Relaxed structures: SeO2

In SeO2, one Se atom in 8 (site 2 of 2) was replaced by V, Cr or Fe. All runs used one cell of 24 atoms, in which the atoms and the lattice relaxed.

SeO2 (Pmc21), relaxed in r2SCAN+rVV10:
{"group": "Pmc2_1", "cell": {"a": 5.081, "b": 4.487, "c": 7.328}, "sites": [["O", "2a", 0, 0.2321, 0.6982], ["O", "2b", 0.5, 0.1094, 0.4154], ["O", "4c", 0.2506, 0.3506, 0.0359], ["Se", "2a", 0, 0.3735, 0.4932], ["Se", "2b", 0.5, 0.2457, 0.8719]]}

V substituting for Se (site 2 of 2) in SeO2 (Pmc21), 1 in 8, spin-polarized, relaxed in r2SCAN+rVV10:
24
Lattice="-5.0602 4.1176 0.0415 5.0602 4.1176 0.0415 0 -4.2068 -8.2833" pbc="T T T"
O 1.249 -3.145 -8.205
O -1.249 0.972 -8.164
Se -0.117 -0.541 -8.074
Se 0.117 3.576 -8.032
O 1.275 0.386 -7.931
O 3.785 0.386 -7.931
O -0.348 -0.897 -6.481
O 0.348 3.221 -6.44
O 2.53 1.383 -5.484
Se 2.53 2.977 -5.38
Se -2.53 3.161 -4.715
O -2.53 1.53 -4.451
O 1.249 3.059 -4.011
O 3.811 3.059 -4.011
Se -0.306 0.408 -3.875
Se 0.306 4.525 -3.834
O 1.246 -0.529 -3.553
O -1.246 3.589 -3.512
O -0.658 0.72 -2.293
O 0.658 4.837 -2.251
O 2.53 2.81 -1.366
O -2.53 2.435 -1.061
V 2.53 4.95 -1.07
Se -2.53 5.31 -1.1

V substituting for Se (site 2 of 2) in SeO2 (Pmc21), 1 in 8, spin-polarized, relaxed in rVV10:
24
Lattice="-5.1769 4.0975 -0.0583 5.1769 4.0975 -0.0583 0 -3.9835 -8.4729" pbc="T T T"
O 1.254 -2.814 -8.474
O -1.254 1.284 -8.532
Se -0.162 -0.341 -8.356
Se 0.162 3.757 -8.414
O 1.317 0.522 -8.215
O 3.86 0.522 -8.215
O 0.438 3.47 -6.782
O -0.438 -0.628 -6.724
O 2.588 1.426 -5.844
Se 2.588 3.044 -5.69
Se -2.588 3.259 -4.894
O -2.588 1.583 -4.642
O 1.243 3.075 -4.278
O 3.934 3.075 -4.278
Se 0.367 4.608 -4.006
Se -0.367 0.51 -3.947
O -1.283 3.698 -3.666
O 1.283 -0.4 -3.607
O 0.733 4.867 -2.385
O -0.733 0.769 -2.327
O 2.588 2.813 -1.655
Se -2.588 5.293 -1.297
V 2.588 4.907 -1.161
O -2.588 2.443 -1.029

Cr substituting for Se (site 2 of 2) in SeO2 (Pmc21), 1 in 8, spin-polarized, relaxed in r2SCAN+rVV10:
24
Lattice="-5.1858 4.0413 0.2012 5.1858 4.0413 0.2012 0 -4.3798 -8.5517" pbc="T T T"
O -3.863 0.496 -8.184
O -1.323 0.496 -8.184
Se -0.312 -1.071 -8.122
O 1.177 -0.212 -7.873
O 4.009 -0.212 -7.873
Se 0.312 2.971 -7.921
O -0.662 -1.505 -6.599
O 0.662 2.536 -6.398
O -2.593 1.699 -5.56
Se 2.593 -0.77 -5.407
Se 2.593 3.221 -4.77
O 2.593 1.632 -4.342
O 1.24 -0.799 -4.184
O -1.24 3.243 -3.983
Se 0.161 0.658 -3.933
O -1.303 -0.383 -3.772
Se -0.161 4.699 -3.732
O 1.303 3.659 -3.571
O 0.345 0.86 -2.334
O -0.345 4.901 -2.133
O -2.593 1.688 -1.467
O 2.593 2.61 -1.279
Se -2.593 5.011 -0.891
Cr 2.593 4.355 -0.499

Cr substituting for Se (site 2 of 2) in SeO2 (Pmc21), 1 in 8, spin-polarized, relaxed in rVV10:
24
Lattice="-5.2968 4.0017 0.2387 5.2968 4.0017 0.2387 0 -4.4027 -8.8213" pbc="T T T"
O -3.955 0.457 -8.426
O -1.342 0.457 -8.426
Se -0.329 -1.177 -8.349
Se 0.329 2.825 -8.11
O 1.208 -0.292 -8.033
O 4.089 -0.292 -8.033
O -0.742 -1.617 -6.813
O 0.742 2.384 -6.574
O -2.648 1.617 -5.825
Se 2.648 -0.803 -5.618
Se 2.648 3.183 -4.899
O 1.245 -0.892 -4.384
O 2.648 1.558 -4.438
O -1.245 3.109 -4.146
Se 0.204 0.644 -4.027
O -1.334 -0.379 -3.905
Se -0.204 4.646 -3.788
O 1.334 3.623 -3.666
O 0.391 0.755 -2.387
O -0.391 4.757 -2.149
O -2.648 1.827 -1.259
O 2.648 2.706 -1.305
Se -2.648 5.019 -0.891
Cr 2.648 4.373 -0.349

Fe substituting for Se (site 2 of 2) in SeO2 (Pmc21), 1 in 8, spin-polarized, relaxed in r2SCAN+rVV10:
24
Lattice="-5.2898 4.7584 0.2233 5.0199 4.4803 -0.3115 0.4713 -4.581 -6.9392" pbc="T T T"
O 1.35 -0.144 -6.723
O -1.111 0.499 -6.607
O -3.72 0.903 -6.583
O -0.081 3.676 -5.601
O -0.304 -1.619 -5.453
Se 3.13 3.236 -4.856
Se -2.222 3.704 -4.364
O 2.938 1.796 -4.144
O -2.245 2.123 -4.056
Se 0.448 0.675 -3.804
O 1.637 -0.631 -3.475
Se 0.316 5.323 -3.415
O -0.892 -0.42 -3.281
O -1.03 4.202 -3.028
O 1.6 4.433 -2.747
O 0.512 1.521 -2.412
O 0.203 6.228 -1.956
Fe 1.82 5.63 -1.108
Se -2.919 5.784 -0.849
O 2.674 2.571 -0.728
O 3.534 5.183 -0.542
O 1.921 7.096 -0.332
Se -0.549 8.717 -0.251
Se -0.592 3.705 -0.11

Fe substituting for Se (site 2 of 2) in SeO2 (Pmc21), 1 in 8, spin-polarized, relaxed in rVV10:
24
Lattice="-5.3908 4.8671 0.2487 5.1416 4.6114 -0.3457 0.5098 -4.6909 -6.9166" pbc="T T T"
O 1.448 -0.184 -6.714
O -1.07 0.447 -6.623
O -3.74 0.895 -6.555
O -0.016 3.789 -5.55
O -0.247 -1.711 -5.436
Se 3.229 3.295 -4.925
Se -2.274 3.807 -4.327
O 3.049 1.86 -4.133
O -2.302 2.201 -3.99
Se 0.424 0.737 -3.841
O 1.665 -0.594 -3.46
Se 0.348 5.468 -3.439
O -0.926 -0.365 -3.276
O -1.032 4.359 -2.957
O 1.664 4.567 -2.748
O 0.524 1.645 -2.45
O 0.29 6.443 -1.967
Fe 1.887 5.776 -1.114
Se -2.963 5.949 -0.876
O 2.767 2.628 -0.686
O 3.625 5.315 -0.572
O 1.968 7.239 -0.265
Se -0.54 8.916 -0.266
Se -0.554 3.744 -0.156
